Relaxed structures: GeTiN2

In GeTiN2, every Ge atom was replaced by Si, Pt or Pb. Each began in the structure of GeTiN2, and the atoms and the lattice relaxed within its symmetry.

PtTiN2 (R-3m), unstable to distortion according to a learned potential, relaxed in PBE (VASP):
{"group": "R-3m", "cell": {"a": 3.179, "c": 14.605}, "sites": [["N", "6c", 0, 0, 0.2375], ["Pt", "3a", 0, 0, 0], ["Ti", "3b", 0, 0, 0.5]]}

PbTiN2 (R-3m), held on the lattice of GeTiN2, relaxed in PBE (VASP):
{"group": "R-3m", "cell": {"a": 3.056, "c": 16.483}, "sites": [["N", "6c", 0, 0, 0.2288], ["Pb", "3a", 0, 0, 0], ["Ti", "3b", 0, 0, 0.5]]}
